Relaxed structures: BiIr2NbS8

Biaxial strain was applied to BiIr2NbS8 in the (001) plane. Positive strain is tensile. Indices refer to the conventional cell of the ordered crystal (Pmn21). The atoms and the rest of the lattice relaxed, so that the only stress is the imposed one.

BiIr2NbS8 (Pmn21), relaxed in PBE+D3(BJ):
{"group": "Pmn2_1", "cell": {"a": 3.569, "b": 12.067, "c": 11.097}, "sites": [["Bi", "2a", 0, 0.2127, 0.498], ["Ir", "2a", 0, 0.523, 0.9936], ["Ir", "2a", 0, 0.7368, 0.4924], ["Nb", "2a", 0, 0.074, 0.0062], ["S", "2a", 0, 0.0227, 0.3796], ["S", "2a", 0, 0.2112, 0.8566], ["S", "2a", 0, 0.3514, 0.0998], ["S", "2a", 0, 0.4114, 0.6101], ["S", "2a", 0, 0.5647, 0.3829], ["S", "2a", 0, 0.6733, 0.864], ["S", "2a", 0, 0.8736, 0.6464], ["S", "2a", 0, 0.892, 0.1335]]}

BiIr2NbS8 (Pmn21), -2% biaxial strain in the (001) plane, relaxed in r2SCAN+D3(BJ):
{"group": "Pmn2_1", "cell": {"a": 3.499, "b": 11.807, "c": 11.681}, "sites": [["Bi", "2a", 0, 0.2123, 0.4995], ["Ir", "2a", 0, 0.5248, 0.9934], ["Ir", "2a", 0, 0.7361, 0.4924], ["Nb", "2a", 0, 0.074, 0.0052], ["S", "2a", 0, 0.025, 0.3822], ["S", "2a", 0, 0.2114, 0.8617], ["S", "2a", 0, 0.3531, 0.0971], ["S", "2a", 0, 0.4083, 0.6066], ["S", "2a", 0, 0.5629, 0.3857], ["S", "2a", 0, 0.6777, 0.8697], ["S", "2a", 0, 0.874, 0.6398], ["S", "2a", 0, 0.8902, 0.1298]]}

BiIr2NbS8 (Pmn21), -2% biaxial strain in the (001) plane, relaxed in PBE+D3(BJ):
{"group": "Pmn2_1", "cell": {"a": 3.497, "b": 11.826, "c": 11.302}, "sites": [["Bi", "2a", 0, 0.2116, 0.4988], ["Ir", "2a", 0, 0.5241, 0.9931], ["Ir", "2a", 0, 0.737, 0.4923], ["Nb", "2a", 0, 0.0734, 0.0059], ["S", "2a", 0, 0.0236, 0.3783], ["S", "2a", 0, 0.2111, 0.8565], ["S", "2a", 0, 0.3523, 0.1007], ["S", "2a", 0, 0.4094, 0.6105], ["S", "2a", 0, 0.564, 0.3818], ["S", "2a", 0, 0.6761, 0.864], ["S", "2a", 0, 0.8737, 0.6461], ["S", "2a", 0, 0.8918, 0.135]]}

BiIr2NbS8 (Pmn21), -1% biaxial strain in the (001) plane, relaxed in r2SCAN+D3(BJ):
{"group": "Pmn2_1", "cell": {"a": 3.535, "b": 11.927, "c": 11.576}, "sites": [["Bi", "2a", 0, 0.2128, 0.4994], ["Ir", "2a", 0, 0.5244, 0.9936], ["Ir", "2a", 0, 0.7359, 0.4925], ["Nb", "2a", 0, 0.0742, 0.0052], ["S", "2a", 0, 0.0246, 0.3826], ["S", "2a", 0, 0.2116, 0.8618], ["S", "2a", 0, 0.3527, 0.0967], ["S", "2a", 0, 0.4093, 0.6064], ["S", "2a", 0, 0.5632, 0.3861], ["S", "2a", 0, 0.6764, 0.8697], ["S", "2a", 0, 0.8739, 0.6398], ["S", "2a", 0, 0.8903, 0.1293]]}

BiIr2NbS8 (Pmn21), -1% biaxial strain in the (001) plane, relaxed in PBE+D3(BJ):
{"group": "Pmn2_1", "cell": {"a": 3.533, "b": 11.946, "c": 11.195}, "sites": [["Bi", "2a", 0, 0.212, 0.4984], ["Ir", "2a", 0, 0.5238, 0.9933], ["Ir", "2a", 0, 0.7368, 0.4924], ["Nb", "2a", 0, 0.0739, 0.0061], ["S", "2a", 0, 0.0229, 0.379], ["S", "2a", 0, 0.2113, 0.8566], ["S", "2a", 0, 0.3521, 0.1003], ["S", "2a", 0, 0.4102, 0.6103], ["S", "2a", 0, 0.5642, 0.3823], ["S", "2a", 0, 0.6749, 0.8638], ["S", "2a", 0, 0.8735, 0.6464], ["S", "2a", 0, 0.8921, 0.1343]]}

BiIr2NbS8 (Pmn21), +1% biaxial strain in the (001) plane, relaxed in r2SCAN+D3(BJ):
{"group": "Pmn2_1", "cell": {"a": 3.606, "b": 12.168, "c": 11.37}, "sites": [["Bi", "2a", 0, 0.214, 0.499], ["Ir", "2a", 0, 0.5232, 0.9941], ["Ir", "2a", 0, 0.7356, 0.4927], ["Nb", "2a", 0, 0.074, 0.005], ["S", "2a", 0, 0.0242, 0.3834], ["S", "2a", 0, 0.2116, 0.8619], ["S", "2a", 0, 0.3517, 0.0961], ["S", "2a", 0, 0.4117, 0.6064], ["S", "2a", 0, 0.564, 0.3871], ["S", "2a", 0, 0.6734, 0.8699], ["S", "2a", 0, 0.8741, 0.6396], ["S", "2a", 0, 0.8899, 0.128]]}

BiIr2NbS8 (Pmn21), +1% biaxial strain in the (001) plane, relaxed in PBE+D3(BJ):
{"group": "Pmn2_1", "cell": {"a": 3.604, "b": 12.188, "c": 10.991}, "sites": [["Bi", "2a", 0, 0.2133, 0.4976], ["Ir", "2a", 0, 0.5223, 0.9938], ["Ir", "2a", 0, 0.7368, 0.4925], ["Nb", "2a", 0, 0.0741, 0.0064], ["S", "2a", 0, 0.0222, 0.3802], ["S", "2a", 0, 0.2112, 0.8566], ["S", "2a", 0, 0.3508, 0.0994], ["S", "2a", 0, 0.4125, 0.6101], ["S", "2a", 0, 0.5651, 0.3834], ["S", "2a", 0, 0.6717, 0.8638], ["S", "2a", 0, 0.8735, 0.6467], ["S", "2a", 0, 0.8919, 0.1326]]}

BiIr2NbS8 (Pmn21), +2% biaxial strain in the (001) plane, relaxed in r2SCAN+D3(BJ):
{"group": "Pmn2_1", "cell": {"a": 3.642, "b": 12.289, "c": 11.259}, "sites": [["Bi", "2a", 0, 0.2151, 0.4986], ["Ir", "2a", 0, 0.5221, 0.9945], ["Ir", "2a", 0, 0.7358, 0.4929], ["Nb", "2a", 0, 0.0735, 0.0048], ["S", "2a", 0, 0.0243, 0.3837], ["S", "2a", 0, 0.2111, 0.8619], ["S", "2a", 0, 0.3508, 0.096], ["S", "2a", 0, 0.4132, 0.6066], ["S", "2a", 0, 0.5648, 0.3876], ["S", "2a", 0, 0.6713, 0.8697], ["S", "2a", 0, 0.8745, 0.6396], ["S", "2a", 0, 0.8891, 0.1272]]}

BiIr2NbS8 (Pmn21), +2% biaxial strain in the (001) plane, relaxed in PBE+D3(BJ):
{"group": "Pmn2_1", "cell": {"a": 3.64, "b": 12.308, "c": 10.826}, "sites": [["Bi", "2a", 0, 0.2147, 0.4968], ["Ir", "2a", 0, 0.5204, 0.9945], ["Ir", "2a", 0, 0.7372, 0.4922], ["Nb", "2a", 0, 0.0734, 0.0064], ["S", "2a", 0, 0.0219, 0.3803], ["S", "2a", 0, 0.2104, 0.8556], ["S", "2a", 0, 0.3494, 0.0995], ["S", "2a", 0, 0.4147, 0.6115], ["S", "2a", 0, 0.566, 0.3837], ["S", "2a", 0, 0.6687, 0.8629], ["S", "2a", 0, 0.8737, 0.6475], ["S", "2a", 0, 0.8915, 0.132]]}

BiIr2NbS8 (Pmn21), +2% biaxial strain in the (001) plane, other dimensions held, relaxed in r2SCAN+D3(BJ):
{"group": "Pmn2_1", "cell": {"a": 3.642, "b": 12.289, "c": 11.473}, "sites": [["Bi", "2a", 0, 0.2148, 0.4988], ["Ir", "2a", 0, 0.5222, 0.9945], ["Ir", "2a", 0, 0.7358, 0.4929], ["Nb", "2a", 0, 0.0735, 0.0046], ["S", "2a", 0, 0.0244, 0.3851], ["S", "2a", 0, 0.2111, 0.8642], ["S", "2a", 0, 0.3507, 0.0943], ["S", "2a", 0, 0.4131, 0.6047], ["S", "2a", 0, 0.5648, 0.3895], ["S", "2a", 0, 0.6715, 0.8721], ["S", "2a", 0, 0.8746, 0.637], ["S", "2a", 0, 0.8893, 0.1254]]}

BiIr2NbS8 (Pmn21), +2% biaxial strain in the (001) plane, other dimensions held, relaxed in PBE+D3(BJ):
{"group": "Pmn2_1", "cell": {"a": 3.64, "b": 12.308, "c": 11.097}, "sites": [["Bi", "2a", 0, 0.2133, 0.4981], ["Ir", "2a", 0, 0.522, 0.9939], ["Ir", "2a", 0, 0.7364, 0.4924], ["Nb", "2a", 0, 0.0745, 0.0059], ["S", "2a", 0, 0.0219, 0.3821], ["S", "2a", 0, 0.2113, 0.8587], ["S", "2a", 0, 0.3506, 0.0972], ["S", "2a", 0, 0.4135, 0.6083], ["S", "2a", 0, 0.5652, 0.3858], ["S", "2a", 0, 0.6711, 0.8666], ["S", "2a", 0, 0.8735, 0.6437], ["S", "2a", 0, 0.8925, 0.1303]]}
